Relaxed structures: PtS

In PtS, one Pt atom in 16 (site 1 of 3) was replaced by Na, Zr or Ir. All runs used one cell of 32 atoms, in which the atoms and the lattice relaxed.

PtS (P42/m), relaxed in HISS:
{"group": "P4_2/m", "cell": {"a": 6.42, "c": 6.586}, "sites": [["Pt", "2c", 0, 0.5, 0], ["Pt", "2e", 0, 0, 0.25], ["Pt", "4j", 0.2549, 0.5312, 0.5], ["S", "8k", 0.1933, 0.3076, 0.2267]]}

Na substituting for Pt (site 1 of 3) in PtS (P42/m), 1 in 16, relaxed in r2SCAN:
{"group": "C2/m", "cell": {"a": 12.813, "b": 13.27, "c": 8.992, "beta": 133.34}, "sites": [["Na", "2c", 0, 0, 0.5], ["Pt", "2d", 0, 0.5, 0.5], ["Pt", "4g", 0, 0.2468, 0], ["Pt", "4i", 0.1322, 0.5, 0.2473], ["Pt", "4i", 0.142, 0, 0.2602], ["Pt", "8j", 0.1161, 0.251, 0.4736], ["Pt", "8j", 0.2469, 0.372, 0.9966], ["S", "8j", 0.0011, 0.1348, 0.8029], ["S", "8j", 0.0024, 0.361, 0.8071], ["S", "8j", 0.1933, 0.3881, 0.6897], ["S", "8j", 0.2128, 0.1198, 0.7091]]}

Na substituting for Pt (site 1 of 3) in PtS (P42/m), 1 in 16, relaxed in PBEsol:
{"group": "C2/m", "cell": {"a": 12.709, "b": 13.18, "c": 8.925, "beta": 133.34}, "sites": [["Na", "2d", 0, 0.5, 0.5], ["Pt", "2c", 0, 0, 0.5], ["Pt", "4g", 0, 0.253, 0], ["Pt", "4i", 0.1308, 0, 0.2472], ["Pt", "4i", 0.1411, 0.5, 0.2608], ["Pt", "8j", 0.1172, 0.2491, 0.4753], ["Pt", "8j", 0.2475, 0.1285, 0.9968], ["S", "8j", 0.001, 0.3646, 0.802], ["S", "8j", 0.0024, 0.1392, 0.8056], ["S", "8j", 0.1944, 0.1117, 0.6907], ["S", "8j", 0.2148, 0.3801, 0.711]]}

Zr substituting for Pt (site 1 of 3) in PtS (P42/m), 1 in 16, relaxed in r2SCAN:
32
Lattice="6.481 6.515 0 6.4662 -6.5021 0 -0.0074 -6.5085 -6.6307" pbc="T T T"
Zr 7.11 -9.154 -6.62
Pt 3.4 -8.228 -6.62
Pt 9.879 -8.165 -6.62
Pt 2.954 -4.814 -6.62
Pt 9.485 -4.84 -6.62
Pt 6.438 -3.267 -6.62
S 5.144 -8.509 -5.069
S 1.22 -4.57 -5.052
S 7.691 -4.507 -5.117
S 5.197 -2.023 -5.106
Pt 6.421 -6.509 -4.987
Pt 6.43 -0.021 -4.989
S 8.427 -7.752 -4.8
S 4.427 -5.251 -4.825
S 10.926 -5.254 -4.819
S 8.439 -1.261 -4.828
Pt 4.779 -3.483 -3.313
Pt 11.253 -3.477 -3.297
Pt 1.617 -3.055 -3.288
Pt 8.09 -3.049 -3.321
Pt 3.219 0.004 -3.294
Pt 9.692 0.011 -3.315
S 4.452 -5.26 -1.79
S 1.965 -1.267 -1.781
S 8.434 -1.243 -1.809
S 4.434 1.257 -1.784
Pt 6.423 -6.53 -1.62
S 7.693 -4.564 -1.557
Pt 6.428 -0.001 -1.622
S 5.151 -2.001 -1.54
S 11.671 -2.017 -1.504
S 7.699 2.002 -1.492

Zr substituting for Pt (site 1 of 3) in PtS (P42/m), 1 in 16, relaxed in PBEsol:
32
Lattice="6.4453 6.4713 0 6.4024 -6.4304 0 -0.0215 -6.4509 -6.5823" pbc="T T T"
Zr 7.053 -9.053 -6.572
Pt 3.343 -8.168 -6.572
Pt 9.772 -8.061 -6.572
Pt 2.928 -4.752 -6.572
Pt 9.415 -4.773 -6.572
Pt 6.38 -3.224 -6.572
S 7.627 -4.46 -5.079
S 5.146 -1.985 -5.069
S 5.083 -8.421 -5.039
Pt 6.358 -6.442 -4.959
S 1.199 -4.54 -5.019
Pt 6.38 -0.009 -4.953
S 8.348 -7.662 -4.752
S 4.388 -5.183 -4.793
S 10.834 -5.175 -4.777
S 8.366 -1.244 -4.789
Pt 4.733 -3.425 -3.289
Pt 11.157 -3.405 -3.272
Pt 1.592 -3.04 -3.275
Pt 8.016 -3.02 -3.286
Pt 3.196 0.012 -3.266
Pt 9.62 0.032 -3.295
S 4.41 -5.195 -1.784
S 1.942 -1.265 -1.772
S 8.369 -1.212 -1.809
S 4.409 1.267 -1.768
Pt 6.358 -6.46 -1.608
Pt 6.38 0.009 -1.602
S 7.623 -4.52 -1.542
S 5.104 -1.97 -1.522
S 11.57 -1.964 -1.492
S 7.648 1.991 -1.482

Ir substituting for Pt (site 1 of 3) in PtS (P42/m), 1 in 16, spin-polarized, relaxed in r2SCAN:
{"group": "C2/m", "cell": {"a": 12.881, "b": 13.256, "c": 9.09, "beta": 134.78}, "sites": [["Ir", "2d", 0, 0.5, 0.5], ["Pt", "2c", 0, 0, 0.5], ["Pt", "4g", 0, 0.2506, 0], ["Pt", "4i", 0.1411, 0, 0.2544], ["Pt", "4i", 0.1424, 0.5, 0.2572], ["Pt", "8j", 0.1138, 0.2496, 0.4715], ["Pt", "8j", 0.2499, 0.1251, 0.0008], ["S", "8j", 0.0001, 0.1368, 0.8072], ["S", "8j", 0.0004, 0.3637, 0.1951], ["S", "8j", 0.1933, 0.1131, 0.6924], ["S", "8j", 0.1935, 0.3867, 0.692]]}

Ir substituting for Pt (site 1 of 3) in PtS (P42/m), 1 in 16, spin-polarized, relaxed in PBEsol:
{"group": "C2/m", "cell": {"a": 12.765, "b": 13.195, "c": 9.023, "beta": 134.96}, "sites": [["Ir", "2b", 0, 0.5, 0], ["Pt", "2a", 0, 0, 0], ["Pt", "4h", 0, 0.2506, 0.5], ["Pt", "4i", 0.1406, 0, 0.5256], ["Pt", "4i", 0.1417, 0.5, 0.5258], ["Pt", "8j", 0.1158, 0.2499, 0.2567], ["Pt", "8j", 0.2499, 0.3753, 0.0009], ["S", "8j", 0.0003, 0.1371, 0.3062], ["S", "8j", 0.001, 0.3633, 0.3055], ["S", "8j", 0.1929, 0.3877, 0.1941], ["S", "8j", 0.1946, 0.113, 0.1952]]}

Ir substituting for Pt (site 1 of 3) in PtS (P42/m), 1 in 16, spin-polarized, relaxed in HISS:
{"group": "C2/m", "cell": {"a": 12.823, "b": 13.191, "c": 9.049, "beta": 134.75}, "sites": [["Ir", "2c", 0, 0, 0.5], ["Pt", "2d", 0, 0.5, 0.5], ["Pt", "4g", 0, 0.2494, 0], ["Pt", "4i", 0.1416, 0.5, 0.2535], ["Pt", "4i", 0.1431, 0, 0.2563], ["Pt", "8j", 0.1123, 0.2504, 0.4694], ["Pt", "8j", 0.2497, 0.3748, 0.0003], ["S", "8j", 0.0001, 0.363, 0.8075], ["S", "8j", 0.0003, 0.1364, 0.1946], ["S", "8j", 0.1929, 0.387, 0.6919], ["S", "8j", 0.194, 0.1136, 0.6927]]}

Ir substituting for Pt (site 1 of 3) in PtS (P42/m), 1 in 16, spin-polarized, relaxed in HSE06:
{"group": "C2/m", "cell": {"a": 12.841, "b": 13.214, "c": 9.061, "beta": 134.75}, "sites": [["Ir", "2c", 0, 0, 0.5], ["Pt", "2d", 0, 0.5, 0.5], ["Pt", "4g", 0, 0.2494, 0], ["Pt", "4i", 0.1413, 0.5, 0.2538], ["Pt", "4i", 0.1426, 0, 0.2567], ["Pt", "8j", 0.1129, 0.2504, 0.4704], ["Pt", "8j", 0.2498, 0.3749, 0.0006], ["S", "8j", 0.0001, 0.363, 0.8073], ["S", "8j", 0.0003, 0.1364, 0.1951], ["S", "8j", 0.1932, 0.3871, 0.6923], ["S", "8j", 0.1939, 0.1134, 0.6925]]}
